Computed properties of GePbO2 (P4mm)

GePbO2 was derived from CdSnO2 (P4mm; itself made from SnO by substitution) by replacing Cd by Zn, then replacing Sn by Pb, then replacing Zn by Ge.

The geometry is from rev-vdW-DF2 (VASP, 520 eV cutoff) under symmetry constraints. Single-point runs followed with the hybrid HSE06@PBE (GPAW) and r2SCAN+rVV10 (VASP).

Computing times, on virtual CPUs of a shared server
Method | k-points | One run
rev-vdW-DF2 (VASP) | 10×10×10 | not given
r2SCAN+rVV10 (VASP) | 10×10×10 | not given
HSE06@PBE (GPAW) | 5×5×5 | 2.8 min on 2 CPUs
One run is the wall time to compute the 4-atom cell from scratch, at fixed geometry with those k-points, plus any analysis of its bands, orbitals and charges, which differs between methods.

A machine-learned potential finds that this structure, once disturbed, distorts and gains at least 95 meV per atom. The HSE06@PBE k-mesh misses a band edge, which was reached by a step of 0.54 eV along the rev-vdW-DF2 bands. Spin-orbit coupling is left out of the properties listed below, though the crystal holds Pb. In rev-vdW-DF2, the valence edge lies off the points of symmetry and was only roughly located, which at times puts the hole mass 10% or more off.

Property | Method and value
Band gap (eV) | rev-vdW-DF2 gives 1.05, HSE06@PBE gives 1.68, r2SCAN+rVV10 gives 1.24
Formation energy (eV/atom) | rev-vdW-DF2 gives −1.226
Volume per atom (Å³) | rev-vdW-DF2 gives 16.51
Harmonic-mean electron mass (m_e) | rev-vdW-DF2 gives 0.292
Harmonic-mean hole mass (m_e) | rev-vdW-DF2 gives 1.10

In rev-vdW-DF2 the gap is indirect; the valence edge is mainly O p and Ge s; the conduction edge is mainly Pb p and Ge p.

At 0 K, local-orbital vdW-DF-cx in the program SIESTA finds no imaginary vibration at the zone centre.

{"space_group": "P4mm (No. 99)", "abc_angstrom": [3.782, 3.782, 4.616], "angles": [90, 90, 90], "sites": [["O", "2c", 0, 0.5, 0.9721], ["Ge", "1b", 0.5, 0.5, 0.7822], ["Pb", "1a", 0, 0, 0.2736]]}

Ge has 4 O at 2.08 Å; Pb has 4 O at 2.35 Å.